Relaxed structures: Na3YBr6

In Na3YBr6, every Na atom was replaced by Li or Ag. Each began in the structure of Na3YBr6, and the atoms and the lattice relaxed within its symmetry.

Na3YBr6 (Fm-3m), unstable to distortion according to a learned potential, relaxed in r2SCAN (VASP):
{"group": "Fm-3m", "cell": {"a": 11.138}, "sites": [["Br", "24e", 0, 0, 0.2477], ["Na", "4b", 0, 0, 0.5], ["Na", "8c", 0.25, 0.25, 0.25], ["Y", "4a", 0, 0, 0]]}

Na3YBr6 (Fm-3m), unstable to distortion according to a learned potential, relaxed in PBEsol (VASP):
{"group": "Fm-3m", "cell": {"a": 11.058}, "sites": [["Br", "24e", 0, 0, 0.2473], ["Na", "4b", 0, 0, 0.5], ["Na", "8c", 0.25, 0.25, 0.25], ["Y", "4a", 0, 0, 0]]}

Li3YBr6 (Fm-3m), unstable to distortion according to a learned potential, relaxed in PBEsol (VASP):
{"group": "Fm-3m", "cell": {"a": 10.655}, "sites": [["Br", "24e", 0, 0, 0.2559], ["Li", "4b", 0, 0, 0.5], ["Li", "8c", 0.25, 0.25, 0.25], ["Y", "4a", 0, 0, 0]]}

Ag3YBr6 (Fm-3m), unstable to distortion according to a learned potential, relaxed in PBEsol (VASP):
{"group": "Fm-3m", "cell": {"a": 10.807}, "sites": [["Ag", "4b", 0, 0, 0.5], ["Ag", "8c", 0.25, 0.25, 0.25], ["Br", "24e", 0, 0, 0.2513], ["Y", "4a", 0, 0, 0]]}

Ag3YBr6 (Fm-3m), held on the lattice of Na3YBr6, relaxed in r2SCAN (VASP):
{"group": "Fm-3m", "cell": {"a": 11.138}, "sites": [["Ag", "4b", 0, 0, 0.5], ["Ag", "8c", 0.25, 0.25, 0.25], ["Br", "24e", 0, 0, 0.2488], ["Y", "4a", 0, 0, 0]]}

Ag3YBr6 (Fm-3m), held on the lattice of Na3YBr6, relaxed in PBEsol (VASP):
{"group": "Fm-3m", "cell": {"a": 11.058}, "sites": [["Ag", "4b", 0, 0, 0.5], ["Ag", "8c", 0.25, 0.25, 0.25], ["Br", "24e", 0, 0, 0.2497], ["Y", "4a", 0, 0, 0]]}
